Relaxed structures: Ta3Nb2C5

In Ta3Nb2C5, every Nb atom was replaced by Ti or W. Each began in the structure of Ta3Nb2C5, and the atoms and the lattice relaxed within its symmetry.

Ta3Nb2C5 (C2/m), relaxed in WC (SIESTA):
{"group": "C2/m", "cell": {"a": 9.97, "b": 4.46, "c": 7.051, "beta": 134.98}, "sites": [["C", "2a", 0, 0, 0], ["C", "4i", 0.0979, 0.5, 0.3988], ["C", "4i", 0.203, 0, 0.8044], ["Nb", "4i", 0.1002, 0, 0.4015], ["Ta", "2b", 0, 0.5, 0], ["Ta", "4i", 0.2009, 0.5, 0.7996]]}

Ta3Ti2C5 (C2/m), relaxed in r2SCAN (VASP):
{"group": "C2/m", "cell": {"a": 9.871, "b": 4.424, "c": 6.98, "beta": 134.97}, "sites": [["C", "2a", 0, 0, 0], ["C", "4i", 0.1017, 0.5, 0.8026], ["C", "4i", 0.1966, 0, 0.5978], ["Ta", "2b", 0, 0.5, 0], ["Ta", "4i", 0.2011, 0.5, 0.6042], ["Ti", "4i", 0.1009, 0, 0.7988]]}

Ta3Ti2C5 (C2/m), relaxed in PBEsol (Quantum ESPRESSO):
{"group": "C2/m", "cell": {"a": 9.798, "b": 4.393, "c": 6.93, "beta": 134.99}, "sites": [["C", "2a", 0, 0, 0], ["C", "4i", 0.1022, 0.5, 0.8032], ["C", "4i", 0.1961, 0, 0.5976], ["Ta", "2b", 0, 0.5, 0], ["Ta", "4i", 0.2005, 0.5, 0.603], ["Ti", "4i", 0.1009, 0, 0.7993]]}

Ta3Ti2C5 (C2/m), relaxed in WC (SIESTA):
{"group": "C2/m", "cell": {"a": 9.832, "b": 4.407, "c": 6.953, "beta": 134.98}, "sites": [["C", "2a", 0, 0, 0], ["C", "4i", 0.1021, 0.5, 0.8031], ["C", "4i", 0.1963, 0, 0.5977], ["Ta", "2b", 0, 0.5, 0], ["Ta", "4i", 0.2005, 0.5, 0.603], ["Ti", "4i", 0.1011, 0, 0.7994]]}

Ta3W2C5 (C2/m), relaxed in r2SCAN (VASP):
{"group": "C2/m", "cell": {"a": 9.907, "b": 4.416, "c": 7.0, "beta": 134.67}, "sites": [["C", "2a", 0, 0, 0], ["C", "4i", 0.1062, 0.5, 0.4044], ["C", "4i", 0.2064, 0, 0.8081], ["Ta", "2b", 0, 0.5, 0], ["Ta", "4i", 0.1996, 0.5, 0.7934], ["W", "4i", 0.0872, 0, 0.4027]]}

Ta3W2C5 (C2/m), relaxed in PBEsol (Quantum ESPRESSO):
{"group": "C2/m", "cell": {"a": 9.832, "b": 4.395, "c": 6.955, "beta": 134.79}, "sites": [["C", "2a", 0, 0, 0], ["C", "4i", 0.1057, 0.5, 0.4042], ["C", "4i", 0.2039, 0, 0.8048], ["Ta", "2b", 0, 0.5, 0], ["Ta", "4i", 0.1989, 0.5, 0.7954], ["W", "4i", 0.0913, 0, 0.4016]]}

Ta3W2C5 (C2/m), relaxed in WC (SIESTA):
{"group": "C2/m", "cell": {"a": 9.874, "b": 4.412, "c": 6.982, "beta": 134.8}, "sites": [["C", "2a", 0, 0, 0], ["C", "4i", 0.1055, 0.5, 0.4041], ["C", "4i", 0.2044, 0, 0.8053], ["Ta", "2b", 0, 0.5, 0], ["Ta", "4i", 0.1992, 0.5, 0.7954], ["W", "4i", 0.0907, 0, 0.4015]]}

Ta3W2C5 (C2/m), held on the lattice of Ta3Nb2C5, relaxed in r2SCAN (VASP):
{"group": "C2/m", "cell": {"a": 9.996, "b": 4.477, "c": 7.07, "beta": 134.98}, "sites": [["C", "2a", 0, 0, 0], ["C", "4i", 0.1059, 0.5, 0.4044], ["C", "4i", 0.2064, 0, 0.8082], ["Ta", "2b", 0, 0.5, 0], ["Ta", "4i", 0.2006, 0.5, 0.7937], ["W", "4i", 0.087, 0, 0.4041]]}

Ta3W2C5 (C2/m), held on the lattice of Ta3Nb2C5, relaxed in PBEsol (Quantum ESPRESSO):
{"group": "C2/m", "cell": {"a": 9.927, "b": 4.445, "c": 7.021, "beta": 134.97}, "sites": [["C", "2a", 0, 0, 0], ["C", "4i", 0.1057, 0.5, 0.4045], ["C", "4i", 0.2042, 0, 0.8051], ["Ta", "2b", 0, 0.5, 0], ["Ta", "4i", 0.1995, 0.5, 0.7955], ["W", "4i", 0.0903, 0, 0.402]]}

Ta3W2C5 (C2/m), held on the lattice of Ta3Nb2C5, relaxed in WC (SIESTA):
{"group": "C2/m", "cell": {"a": 9.969, "b": 4.46, "c": 7.051, "beta": 134.98}, "sites": [["C", "2a", 0, 0, 0], ["C", "4i", 0.1057, 0.5, 0.4044], ["C", "4i", 0.2046, 0, 0.8056], ["Ta", "2b", 0, 0.5, 0], ["Ta", "4i", 0.1998, 0.5, 0.7953], ["W", "4i", 0.0899, 0, 0.4022]]}
